ZrTiGe2 (P4/mmm)

This crystal was derived from ZrTiC2 (P3m1; itself made from ZrN by substitution) by replacing C by Ge, then relaxing it anew from a structure of space group P4/mmm.

Method
We optimised the atoms and lattice with plane-wave PBE in VASP, keeping the symmetry. For comparison we relaxed it with the machine-learned potential PET-OMAD-S, r2SCAN (GPAW) and LDA (GPAW).

Computing times, on virtual CPUs of a shared server
Method | k-points | One run
PBE (VASP) | 9×9×7 | not given
LDA (GPAW) | 9×9×7 | 41 s on 2 CPUs
r2SCAN (GPAW) | 9×9×7 | 59 s on 6 CPUs
PET-OMAD-S | n/a | under 1 s on 1 CPU
One run is the wall time to compute the 4-atom cell from scratch, at fixed geometry with those k-points, plus any analysis of its bands, orbitals and charges, which differs between methods.

The density of states is a broadened average over interpolated bands, and can be 20% or more from the value at the Fermi level itself.

Properties
Property | Method and value
Formation energy (eV/atom) | PBE gives −0.569, PET-OMAD-S gives −0.625, r2SCAN gives −0.660, LDA gives −0.654
Volume per atom (Å³) | PBE gives 19.20, PET-OMAD-S gives 18.41, r2SCAN gives 19.00, LDA gives 17.94
Bulk modulus (GPa) | PBE gives 108, PET-OMAD-S gives 114, LDA gives 125
Density of states at E_F (states/eV per atom) | PBE gives 0.30, r2SCAN gives 0.24, LDA gives 0.28
Shear modulus (GPa) | PBE gives 36, PET-OMAD-S gives 44, LDA gives 41
Highest phonon at Γ (cm⁻¹) | PBE gives 270, PET-OMAD-S gives 283, LDA gives 288

It has no band gap in PBE, and the states at the Fermi level are mainly Ti d, Ge p and Zr d.

Stability
At 0 K, PBE finds no imaginary vibration at the zone centre. In PBE another structure, of space group P-6m2, lies 42 meV/atom lower.

Structure
data_ZrTiGe2
_symmetry_space_group_name_H-M 'P4/mmm'
_symmetry_Int_Tables_number 123
_cell_length_a 3.788
_cell_length_b 3.788
_cell_length_c 5.352
_cell_angle_alpha 90
_cell_angle_beta 90
_cell_angle_gamma 90
loop_
_atom_site_label
_atom_site_fract_x
_atom_site_fract_y
_atom_site_fract_z
Ge1 0 0 0
Ge2 0.5 0.5 0.5
Ti1 0 0 0.5
Zr1 0.5 0.5 0